Computed properties of KCa2InI6 (R3)

This crystal was modelled from KSr2InBr6 (R3) by replacing Sr by Ca, then replacing Br by I.

Structure relaxed by r2SCAN in our DFT code. Also run on that structure: the hybrid HSE06 (VASP). Relaxed separately: PBEsol (our DFT code).

Computing times, on virtual CPUs of a shared AMD EPYC server
Method | k-points | One run
r2SCAN (our DFT code) | 4×4×4 | 2 min on 1 CPU
PBEsol (our DFT code) | 4×4×4 | 66 s on 1 CPU
MS2 (GPAW) | 4×4×4 | not given
TASK (VASP) | 4×4×4 | not given
DD-r2SCANH (our DFT code) | 3×3×3 | 2.5 min on 4 CPUs
HSE06 (VASP) | 3×3×3 | not given
One run is the wall time to compute the 10-atom cell from scratch, at fixed geometry with those k-points, plus any analysis of its bands, orbitals and charges, which differs between methods. One run of DD-r2SCANH (our DFT code) leaves out the run for its permittivity.

Spin-orbit coupling is left out of the properties listed below, though the crystal holds I. The formation energy's elemental references include the I2 molecule.

The crystal is trigonal (R3). Its primitive cell in POSCAR format:
KCa2InI6
1.0
4.2223 2.4377 7.1104
-4.2223 2.4377 7.1104
0 -4.8755 7.1104
K I Ca In
1 6 2 1
Direct
0.0037 0.0037 0.0037
0.0605 0.4434 0.6443
0.4434 0.6443 0.0605
0.6443 0.0605 0.4434
0.943 0.5551 0.1451
0.5551 0.1451 0.943
0.1451 0.943 0.5551
0.7938 0.7938 0.7938
0.292 0.292 0.292
0.4979 0.4979 0.4979

K has 6 I at 3.51 to 3.64 Å; Ca has 6 I at 3.11 to 3.16 Å; In has 6 I at 3.51 to 3.53 Å.

At 0 K, r2SCAN finds no imaginary vibration at the zone centre.

Property | Method and value
Band gap (eV) | r2SCAN gives 3.51, HSE06 gives 3.95, PBEsol gives 3.05
Formation energy (eV/atom) | r2SCAN gives −1.678, PBEsol gives −1.510
Volume per atom (Å³) | r2SCAN gives 43.91, PBEsol gives 41.90
Mean static permittivity | r2SCAN gives 8.9, PBEsol gives 8.7
Bulk modulus (GPa) | PBEsol gives 17
Harmonic-mean electron mass (m_e) | r2SCAN gives 0.816, PBEsol gives 0.803

In r2SCAN the valence edge is mainly I p and In s. The hybrid DD-r2SCANH in our DFT code disagrees on the band gap, giving 4.94 eV.